La2YFe2RuSi6 (C2/m)

La2YFe2RuSi6 was derived from LaFeSi2 (R-3m) by replacing 33.3% of the La by Y in an ordered pattern, then replacing 33.3% of the Fe by Ru in an ordered pattern.

The DFT code relaxed the cell in r2SCAN, with the DFT code's soft PAW datasets, plane waves to 500 eV, Gaussian smearing of 0.1 eV. A copy was also relaxed with the hybrid HSE06 and PBEsol.

Computing times, on virtual CPUs of a shared AMD EPYC server
Method | k-points | One run
r2SCAN | 6×6×6 | 2.3 min on 1 CPU
PBEsol | 6×6×6 | 82 s on 1 CPU
r2SCAN (second run) | 6×6×6 | 76 s on 1 CPU
HSE06 | 6×6×6 | 98 s on 8 CPUs
One run is the wall time to compute the 12-atom cell from scratch, at fixed geometry with those k-points, plus any analysis of its bands, orbitals and charges, which differs between methods.

The properties listed below are for a state with no moment on Fe. HSE06 tends to make a metal's bands too wide and its moments too large, so a GGA is often nearer to measurement. The density of states is a broadened average over interpolated bands, and can be 20% or more from the value at the Fermi level itself.

{"space_group": "C2/m (No. 12)", "abc_angstrom": [6.895, 11.859, 5.737], "angles": [90, 113.23, 90], "sites": [["Si", "8j", 0.2879, 0.17, 0.3859], ["Si", "4i", 0.1924, 0, 0.6138], ["Ru", "2d", 0, 0.5, 0.5], ["Fe", "4h", 0, 0.1669, 0.5], ["Y", "2a", 0, 0, 0], ["La", "4g", 0, 0.3356, 0]]}

At 0 K, r2SCAN finds no imaginary vibration at the zone centre.

Property | Method and value
Formation energy (eV/atom) | r2SCAN gives −0.597, HSE06 gives −0.470, PBEsol gives −0.726
Volume per atom (Å³) | r2SCAN gives 17.96, HSE06 gives 17.68, PBEsol gives 17.54
Bulk modulus (GPa) | PBEsol gives 130
Density of states within 0.4 eV of E_F (states/eV per atom) | r2SCAN gives 0.66, HSE06 gives 0.53, PBEsol gives 0.69
Shear modulus (GPa) | PBEsol gives 52
Debye temperature from elasticity (K) | PBEsol gives 381

It has no band gap in r2SCAN. It has none in HSE06 either.